Crystal record: IrCu8 (I4/mmm)

The starting structure is a calculated one from the Alexandria database (agm002371391).

VASP relaxed the cell in r2SCAN, with PBE PAW potentials (Cu, Ir), a 500 eV cutoff, Gaussian smearing of 0.1 eV. That geometry also served for the hybrid HSE06 (VASP). A copy was also relaxed with the machine-learned potential PET-OMAD-S.

Computing times, on virtual CPUs of a shared Intel Xeon server
Method | k-points | One run
r2SCAN (VASP) | 9×9×9 | not given
r2SCAN (GPAW) | 9×9×9 | 3 min on 8 CPUs
rMS-RPBEl (VASP) | 9×9×9 | not given
HSE06 (VASP) | 8×8×8 | not given
PET-OMAD-S | n/a | under 1 s on 1 CPU
One run is the wall time to compute the 9-atom cell from scratch, at fixed geometry with those k-points, plus any analysis of its bands, orbitals and charges, which differs between methods. HSE06 (VASP) takes its exact exchange from every second k-point along each axis.

HSE06 tends to make a metal's bands too wide and its moments too large, so a GGA is often nearer to measurement. The density of states is a broadened average over interpolated bands, and can be 20% or more from the value at the Fermi level itself.

data_IrCu8
_symmetry_space_group_name_H-M 'I4/mmm'
_symmetry_Int_Tables_number 139
_cell_length_a 7.635
_cell_length_b 7.635
_cell_length_c 3.662
_cell_angle_alpha 90
_cell_angle_beta 90
_cell_angle_gamma 90
loop_
_atom_site_label
_atom_site_fract_x
_atom_site_fract_y
_atom_site_fract_z
Cu1 0.3306 0.3306 0
Cu2 0 0.3364 0
Ir1 0 0 0

Property | r2SCAN | HSE06 | PET-OMAD-S
Formation energy (eV/atom) | 0.039 | n/a | 0.045
Volume per atom (Å³) | 11.86 | n/a | 11.68
Bulk modulus (GPa) | n/a | n/a | 169
Density of states at E_F (states/eV per atom) | 0.42 | 0.27 | n/a

It has no band gap in r2SCAN, and the states at the Fermi level are mainly Cu d and Ir d. It has none in HSE06 either. Local-orbital vdW-DF2 in the program SIESTA disagrees on the volume per atom, giving 13.38 Å³.

At 0 K, PET-OMAD-S finds no imaginary vibration in a supercell of 72 atoms. In r2SCAN it is unstable against its elements.